Relaxed structures: V3Ga

Films of V3Ga with (010) faces were cut to different thicknesses. Each has the bulk's composition, and bare surfaces. Indices refer to the conventional cell of the ordered crystal (Cmmm). On the cubic axes of the simpler crystal in which V and Ga aren't told apart, (010) is of the type {110}. The in-plane lattice was held at the bulk's, and all atoms relaxed.

V3Ga (Cmmm), relaxed in PBE (VASP):
{"group": "Cmmm", "cell": {"a": 3.194, "b": 4.111, "c": 8.441}, "sites": [["Ga", "2a", 0, 0, 0], ["V", "2d", 0, 0, 0.5], ["V", "4l", 0, 0.5, 0.2528]]}

V3Ga (Cmmm), relaxed in PW91 (SIESTA):
{"group": "Cmmm", "cell": {"a": 3.197, "b": 4.131, "c": 8.454}, "sites": [["Ga", "2a", 0, 0, 0], ["V", "2d", 0, 0, 0.5], ["V", "4l", 0, 0.5, 0.2534]]}

The (010) surface of V3Ga (Cmmm), 4.2 Å film, relaxed in PBE (VASP):
8
Lattice="8.4403 0 0 0 3.1943 0 0 0 15.0814" pbc="T T F"
Ga 0 1.597 6.362
V 2.09 0 6.678
V 6.35 0 6.678
V 4.22 1.597 6.666
V 4.22 0 8.415
V 2.09 1.597 8.404
V 6.35 1.597 8.404
Ga 0 0 8.719

The (010) surface of V3Ga (Cmmm), 4.2 Å film, relaxed in PW91 (SIESTA):
8
Lattice="8.4547 0 0 0 3.1974 0 0 0 15.0814" pbc="T T F"
Ga 0 1.599 6.338
V 2.094 0 6.678
V 6.361 0 6.678
V 4.227 1.599 6.666
V 4.227 0 8.415
V 2.094 1.599 8.404
V 6.361 1.599 8.404
Ga 0 0 8.744

The (010) surface of V3Ga (Cmmm), 6.2 Å film, relaxed in PBE (VASP):
12
Lattice="8.4403 0 0 0 3.1943 0 0 0 17.1628" pbc="T T F"
Ga 0 1.597 6.308
V 4.22 1.597 6.567
V 2.245 0 6.661
V 6.196 0 6.661
Ga 0 0 8.581
V 4.22 0 8.581
V 2.089 1.597 8.581
V 6.351 1.597 8.581
V 2.245 0 10.502
V 6.196 0 10.502
V 4.22 1.597 10.596
Ga 0 1.597 10.855

The (010) surface of V3Ga (Cmmm), 6.2 Å film, relaxed in PW91 (SIESTA):
12
Lattice="8.4547 0 0 0 3.1974 0 0 0 17.1628" pbc="T T F"
Ga 0 1.599 6.285
V 4.227 1.599 6.561
V 2.254 0 6.659
V 6.201 0 6.659
Ga 0 0 8.581
V 4.227 0 8.581
V 2.094 1.599 8.581
V 6.36 1.599 8.581
V 2.254 0 10.504
V 6.201 0 10.504
V 4.227 1.599 10.602
Ga 0 1.599 10.877

The (010) surface of V3Ga (Cmmm), 8.3 Å film, relaxed in PBE (VASP):
16
Lattice="8.4403 0 0 0 3.1943 0 0 0 19.2443" pbc="T T F"
Ga 0 1.597 6.296
V 4.22 1.597 6.642
V 2.23 0 6.693
V 6.211 0 6.693
Ga 0 0 8.537
V 4.22 0 8.605
V 2.101 1.597 8.558
V 6.339 1.597 8.558
V 4.22 1.597 10.639
V 2.101 0 10.687
V 6.339 0 10.687
Ga 0 1.597 10.707
V 4.22 0 12.602
V 2.23 1.597 12.552
V 6.211 1.597 12.552
Ga 0 0 12.948

The (010) surface of V3Ga (Cmmm), 8.3 Å film, relaxed in PW91 (SIESTA):
16
Lattice="8.4547 0 0 0 3.1974 0 0 0 19.2443" pbc="T T F"
Ga 0 1.599 6.274
V 4.227 1.599 6.634
V 2.239 0 6.686
V 6.216 0 6.686
Ga 0 0 8.534
V 4.227 0 8.604
V 2.108 1.599 8.554
V 6.347 1.599 8.554
V 4.227 1.599 10.64
V 2.108 0 10.69
V 6.347 0 10.69
Ga 0 1.599 10.711
V 4.227 0 12.61
V 2.239 1.599 12.558
V 6.216 1.599 12.558
Ga 0 0 12.97
